Relaxed structures: WRu2Ga

In WRu2Ga, every Ru atom was replaced by Os or Ir. Each began in the structure of WRu2Ga, and the atoms and the lattice relaxed within its symmetry.

WRu2Ga (P4/mmm), relaxed in PBEsol (VASP):
{"group": "P4/mmm", "cell": {"a": 2.97, "c": 6.312}, "sites": [["Ga", "1d", 0.5, 0.5, 0.5], ["Ru", "2g", 0, 0, 0.2614], ["W", "1c", 0.5, 0.5, 0]]}

WRu2Ga (P4/mmm), relaxed in r2SCAN-L (VASP):
{"group": "P4/mmm", "cell": {"a": 2.998, "c": 6.351}, "sites": [["Ga", "1d", 0.5, 0.5, 0.5], ["Ru", "2g", 0, 0, 0.2615], ["W", "1c", 0.5, 0.5, 0]]}

WRu2Ga (P4/mmm), relaxed in vdW-DF-cx (SIESTA):
{"group": "P4/mmm", "cell": {"a": 2.977, "c": 6.386}, "sites": [["Ga", "1d", 0.5, 0.5, 0.5], ["Ru", "2g", 0, 0, 0.2599], ["W", "1c", 0.5, 0.5, 0]]}

WOs2Ga (P4/mmm), relaxed in PBEsol (VASP):
{"group": "P4/mmm", "cell": {"a": 2.993, "c": 6.364}, "sites": [["Ga", "1d", 0.5, 0.5, 0.5], ["Os", "2g", 0, 0, 0.2607], ["W", "1c", 0.5, 0.5, 0]]}

WIr2Ga (P4/mmm), relaxed in r2SCAN (VASP):
{"group": "P4/mmm", "cell": {"a": 2.834, "c": 7.175}, "sites": [["Ga", "1d", 0.5, 0.5, 0.5], ["Ir", "2g", 0, 0, 0.2609], ["W", "1c", 0.5, 0.5, 0]]}

WIr2Ga (P4/mmm), relaxed in r2SCAN-L (VASP):
{"group": "P4/mmm", "cell": {"a": 2.843, "c": 7.232}, "sites": [["Ga", "1d", 0.5, 0.5, 0.5], ["Ir", "2g", 0, 0, 0.2597], ["W", "1c", 0.5, 0.5, 0]]}

WIr2Ga (P4/mmm), relaxed in vdW-DF-cx (SIESTA):
{"group": "P4/mmm", "cell": {"a": 2.827, "c": 7.258}, "sites": [["Ga", "1d", 0.5, 0.5, 0.5], ["Ir", "2g", 0, 0, 0.2558], ["W", "1c", 0.5, 0.5, 0]]}
